Computed properties of HfTiS4 (Cmmm)

The starting structure is that of HfO2 (P4_2/mnm), with half of the Hf replaced by Ti and O replaced by S in one ordered arrangement.

Structure relaxed by PBE in the program GPAW. Also run on that structure: r2SCAN (Quantum ESPRESSO). Relaxed separately: the machine-learned potential PET-OMAD-S.

Computing times, on virtual CPUs of a shared server
Method | k-points | One run
PBE (GPAW) | 5×5×8 | 2.6 min on 2 CPUs
r2SCAN (Quantum ESPRESSO) | 5×5×8 | not given
PET-OMAD-S | n/a | under 1 s on 1 CPU
One run is the wall time to compute the 6-atom cell from scratch, at fixed geometry with those k-points, plus any analysis of its bands, orbitals and charges, which differs between methods.

A machine-learned potential finds that this structure, once disturbed, distorts and gains at least 9 meV per atom. The formation energy's elemental references include the S8 molecule.

The crystal is orthorhombic (Cmmm). Its primitive cell in extended XYZ format, in Å:
6
Lattice="-5.9979 0.0008 0 0.0518 -5.9977 0 0 0 3.5696" pbc="T T T"
S -1.135 -1.145 1.785
S -4.211 -1.771 0
S -1.736 -4.226 0
S -4.811 -4.852 1.785
Ti 0 0 0
Hf -2.973 -2.998 1.785

Hf has 6 S at 2.49 to 2.61 Å; Ti has 6 S at 2.41 to 2.52 Å.

Property | Method and value
Band gap (eV) | PBE gives 0.00, r2SCAN gives 0.21
Formation energy (eV/atom) | PBE gives −1.306, PET-OMAD-S gives −1.353
Volume per atom (Å³) | PBE gives 21.40, PET-OMAD-S gives 20.50
Highest TO phonon at Γ (cm⁻¹) | PBE gives 397, PET-OMAD-S gives 408

It has no band gap in PBE.

At 0 K, PBE finds it unstable, with imaginary vibration at the zone centre (down to 63i cm⁻¹).